Relaxed structures: CsNa2P

In CsNa2P, every Cs atom was replaced by K or Rb. Each began in the structure of CsNa2P, and the atoms and the lattice relaxed within its symmetry.

CsNa2P (Pmmn), relaxed in PBEsol (VASP):
{"group": "Pmmn", "origin": 2, "cell": {"a": 4.952, "b": 6.797, "c": 7.366}, "sites": [["Cs", "2a", 0.25, 0.25, 0.9323], ["Na", "4e", 0.25, 0.032, 0.3949], ["P", "2b", 0.25, 0.75, 0.6933]]}

CsNa2P (Pmmn), relaxed in r2SCAN (VASP):
{"group": "Pmmn", "origin": 2, "cell": {"a": 4.959, "b": 7.006, "c": 7.332}, "sites": [["Cs", "2a", 0.25, 0.25, 0.9264], ["Na", "4e", 0.25, 0.038, 0.3963], ["P", "2b", 0.25, 0.75, 0.6825]]}

CsNa2P (Pmmn), relaxed in SCAN+rVV10 (VASP):
{"group": "Pmmn", "origin": 2, "cell": {"a": 4.938, "b": 6.958, "c": 7.242}, "sites": [["Cs", "2a", 0.25, 0.25, 0.9245], ["Na", "4e", 0.25, 0.0355, 0.3946], ["P", "2b", 0.25, 0.75, 0.6853]]}

KNa2P (Pmmn), relaxed in PBEsol (VASP):
{"group": "Pmmn", "origin": 2, "cell": {"a": 4.911, "b": 6.399, "c": 6.992}, "sites": [["K", "2a", 0.25, 0.25, 0.937], ["Na", "4e", 0.25, 0.0205, 0.3818], ["P", "2b", 0.25, 0.75, 0.7191]]}

KNa2P (Pmmn), relaxed in r2SCAN (VASP):
{"group": "Pmmn", "origin": 2, "cell": {"a": 4.913, "b": 6.468, "c": 6.999}, "sites": [["K", "2a", 0.25, 0.25, 0.9364], ["Na", "4e", 0.25, 0.0239, 0.383], ["P", "2b", 0.25, 0.75, 0.7145]]}

KNa2P (Pmmn), relaxed in SCAN+rVV10 (VASP):
{"group": "Pmmn", "origin": 2, "cell": {"a": 4.893, "b": 6.412, "c": 6.99}, "sites": [["K", "2a", 0.25, 0.25, 0.9377], ["Na", "4e", 0.25, 0.0212, 0.3834], ["P", "2b", 0.25, 0.75, 0.7156]]}

RbNa2P (Pmmn), relaxed in r2SCAN (VASP):
{"group": "Pmmn", "origin": 2, "cell": {"a": 4.941, "b": 6.764, "c": 7.134}, "sites": [["Na", "4e", 0.25, 0.0324, 0.3893], ["P", "2b", 0.25, 0.75, 0.6981], ["Rb", "2a", 0.25, 0.25, 0.9293]]}

RbNa2P (Pmmn), relaxed in SCAN+rVV10 (VASP):
{"group": "Pmmn", "origin": 2, "cell": {"a": 4.939, "b": 6.65, "c": 7.161}, "sites": [["Na", "4e", 0.25, 0.0289, 0.3928], ["P", "2b", 0.25, 0.75, 0.7006], ["Rb", "2a", 0.25, 0.25, 0.9336]]}

RbNa2P (Pmmn), held on the lattice of CsNa2P, relaxed in HSE06 (VASP):
{"group": "Pmmn", "origin": 2, "cell": {"a": 4.982, "b": 6.96, "c": 7.369}, "sites": [["Na", "4e", 0.25, 0.0347, 0.3944], ["P", "2b", 0.25, 0.75, 0.6942], ["Rb", "2a", 0.25, 0.25, 0.9381]]}

RbNa2P (Pmmn), held on the lattice of CsNa2P, relaxed in PBEsol (VASP):
{"group": "Pmmn", "origin": 2, "cell": {"a": 4.952, "b": 6.797, "c": 7.366}, "sites": [["Na", "4e", 0.25, 0.0297, 0.3912], ["P", "2b", 0.25, 0.75, 0.7003], ["Rb", "2a", 0.25, 0.25, 0.939]]}

RbNa2P (Pmmn), held on the lattice of CsNa2P, relaxed in r2SCAN (VASP):
{"group": "Pmmn", "origin": 2, "cell": {"a": 4.957, "b": 7.012, "c": 7.323}, "sites": [["Na", "4e", 0.25, 0.0366, 0.3927], ["P", "2b", 0.25, 0.75, 0.6912], ["Rb", "2a", 0.25, 0.25, 0.935]]}

RbNa2P (Pmmn), held on the lattice of CsNa2P, relaxed in SCAN+rVV10 (VASP):
{"group": "Pmmn", "origin": 2, "cell": {"a": 4.941, "b": 6.962, "c": 7.229}, "sites": [["Na", "4e", 0.25, 0.0345, 0.3933], ["P", "2b", 0.25, 0.75, 0.6921], ["Rb", "2a", 0.25, 0.25, 0.9337]]}
